Ti2Cu5Pd (I4/mmm)

This crystal was built from TiPd3 (Pm-3m) by replacing 83.3% of the Pd by Cu in an ordered pattern.

Structure relaxed by r2SCAN in a DFT program. Relaxed separately: the hybrid HSE06, PBEsol and the machine-learned potential PET-OMat-S.

Computing times, on virtual CPUs of a shared AMD EPYC server
Method | k-points | One run
r2SCAN | 10×10×10 | 2.7 min on 1 CPU
PBEsol | 10×10×10 | 1.9 min on 1 CPU
HSE06 | 8×8×8 | 50 s on 16 CPUs
PET-OMat-S | n/a | under 1 s on 1 CPU
PBEsol+DMFT (w2dynamics) | 10×10×10 | not given
One run is the wall time to compute the 8-atom cell from scratch, at fixed geometry with those k-points, plus any analysis of its bands, orbitals and charges, which differs between methods. DMFT's k-points and times are for primitive cells, which can have fewer atoms, and one run covers its bands and all the iterations of its loop.

A machine-learned potential finds that this structure, once disturbed, distorts and gains at least 76 meV per atom. r2SCAN tends to overstate a metal's moments. HSE06 tends to make a metal's bands too wide and its moments too large, so a GGA is often nearer to measurement. The density of states is a broadened average over interpolated bands, and can be 20% or more from the value at the Fermi level itself. The spins were started parallel, and another order may lie lower.

The crystal is tetragonal, I4/mmm (No. 139), with a = 5.241 Å, c = 7.827 Å. Its sites are Ti 4c (0, 1/2, 0); Cu 8f (1/4, 1/4, 1/4), 2a (0, 0, 0); Pd 2b (0, 0, 1/2).

At 0 K, r2SCAN finds no imaginary vibration at the zone centre, though PBEsol finds it unstable, with imaginary vibration at the zone centre (down to 31i cm⁻¹).

Property | Method and value
Formation energy (eV/atom) | r2SCAN gives −0.003, PBEsol gives −0.001, PET-OMat-S gives −0.006
Spin moment per atom (μB) | r2SCAN gives 0.35, HSE06 gives 0.47, PBEsol gives 0.13
Volume per atom (Å³) | r2SCAN gives 13.44, PBEsol gives 13.12, PET-OMat-S gives 13.65
Bulk modulus (GPa) | PBEsol gives 155
Density of states within 0.4 eV of E_F (states/eV per atom) | r2SCAN gives 1.01, HSE06 gives 0.52, PBEsol gives 1.35
Shear modulus (GPa) | PBEsol gives 37
Debye temperature from elasticity (K) | PBEsol gives 302

It has no band gap in r2SCAN. It has none in HSE06 either. The force field EAM has no result, as it relaxes the crystal to another structure. Dynamical mean-field theory (PBEsol+DMFT in w2dynamics; U = 3.7 eV and J = 0.57 eV on Ti d) describes the paramagnet at 600 K. Such results depend on U and J. The paramagnet is a metal whose quasiparticles are damped, so its mass enhancement is rough. It has a mass enhancement of 1.5 and unscreened d moments of up to 0.7 μB.